Monoclinic CdHg5Se5S from first principles

This crystal was built from CdHg5Te6 (Pm; itself made from HgTe by substitution) by replacing Te by S, then replacing 83.3% of the S by Se in an ordered pattern.

We optimised the atoms and lattice with plane-wave PBE, keeping the symmetry. For comparison we relaxed it with the machine-learned potential SevenNet-0+D3(BJ).

Computing times, on virtual CPUs of a shared Intel Xeon (Granite Rapids) server
Method | k-points | One run
PBE | 4×6×3 | 2.7 min on 2 CPUs
r2SCAN | 4×6×3 | 4.4 min on 1 CPU
SevenNet-0+D3(BJ) | n/a | under 1 s on 1 CPU
One run is the wall time to compute the 12-atom cell from scratch, at fixed geometry with those k-points, plus any analysis of its bands, orbitals and charges, which differs between methods.

The formation energy's elemental references include the S8 molecule.

data_CdHg5Se5S
_symmetry_space_group_name_H-M 'Pm'
_symmetry_Int_Tables_number 6
_cell_length_a 7.597
_cell_length_b 4.39
_cell_length_c 10.744
_cell_angle_alpha 90
_cell_angle_beta 90.04
_cell_angle_gamma 90
loop_
_atom_site_label
_atom_site_fract_x
_atom_site_fract_y
_atom_site_fract_z
Cd1 0.8335 0.5 0.6575
Se1 0.9961 0 0.7439
Se2 0.1643 0.5 0.0838
Se3 0.3336 0 0.416
Se4 0.5048 0.5 0.7509
Se5 0.6689 0 0.0884
S1 0.8325 0.5 0.4176
Hg1 0.9989 0 0.995
Hg2 0.1569 0.5 0.3363
Hg3 0.3346 0 0.6673
Hg4 0.5006 0.5 0.0033
Hg5 0.6753 0 0.3402

Cd has 1 S at 2.58 and 3 Se at 2.68 to 2.69 Å.

Formation energy (eV/atom): PBE gives −0.272, SevenNet-0+D3(BJ) gives −0.250
Volume per atom (Å³): PBE gives 29.86, SevenNet-0+D3(BJ) gives 28.72
Bulk modulus (GPa): SevenNet-0+D3(BJ) gives 41

It has no band gap in PBE.

At 0 K, SevenNet-0+D3(BJ) finds no imaginary vibration in a supercell of 24 atoms.